Tetragonal Ti2NiAl8 from first principles

This crystal was derived from Zr2NiAl8 (P4/mmm) by replacing Zr by Ti.

r2SCAN: meta-GGA DFT, gave the structure
HSE06: hybrid DFT, relaxed for itself
PBEsol: plane-wave DFT, relaxed for itself

Computing times, on virtual CPUs of a shared AMD EPYC server
Method | k-points | One run
r2SCAN | 7×7×3 | 15 s on 1 CPU
PBEsol | 7×7×3 | 20 s on 1 CPU
r2SCAN+SOC | 7×7×3 | 37 s on 1 CPU
HSEsol | 7×7×3 | 48 s on 2 CPUs
HSE06 | 7×7×3 | 48 s on 2 CPUs
PBEsol+DMFT (w2dynamics) | 8×8×4 | not given
One run is the wall time to compute the 11-atom cell from scratch, at fixed geometry with those k-points, plus any analysis of its bands, orbitals and charges, which differs between methods. DMFT's k-points and times are for primitive cells, which can have fewer atoms, and one run covers its bands and all the iterations of its loop.

The properties listed below are for a state with no moment on Ni. The resistivity is only the part that phonons cause in a perfect, ordered crystal, by the Boltzmann equation with harmonic phonons and no thermal expansion. In tests, half of 74 compounds measured 1.1 to 2 times r2SCAN's value, or 1.2 to 2.1 times PBEsol's, in part from their defects. A quarter measured more, carbides often several times as much, and a few about a third less than was computed. The mean over directions is the inverse of the mean conductivity, and is near a polycrystal's value. HSE06 tends to make a metal's bands too wide and its moments too large, so a GGA is often nearer to measurement.

The crystal is tetragonal, P4/mmm (No. 123), with a = 4.011 Å, c = 10.466 Å. Its sites are Al 2e (0, 1/2, 1/2), 2h (1/2, 1/2, 0.3105), 4i (0, 1/2, 0.1273); Ni 1a (0, 0, 0); Ti 2g (0, 0, 0.3160).

Method | Formation energy (eV/atom) | Volume per atom (Å³) | Resistivity from phonons at 300 K (mean over directions), in μΩ cm | Bulk modulus (GPa)
r2SCAN | −0.441 | 15.31 | 27.1 | n/a
HSE06 | −0.446 | 15.30 | n/a | 117
PBEsol | −0.409 | 15.23 | 26.0 | 115

It has no band gap in r2SCAN, and the states at the Fermi level are mainly Ti d and Al p. It has none in HSEsol or HSE06 either. The force field EAM disagrees on the volume per atom, giving 17.20 Å³. Dynamical mean-field theory (PBEsol+DMFT in w2dynamics; U = 8.5 eV and J = 0.93 eV on Ni d; U = 3.7 eV and J = 0.57 eV on Ti d) describes the paramagnet at 600 K. Such results depend on U and J. The paramagnet is a Fermi liquid. It has a mass enhancement of 1.1 and no large unscreened d moment.

At 0 K, r2SCAN finds no imaginary vibration in a supercell of 198 atoms.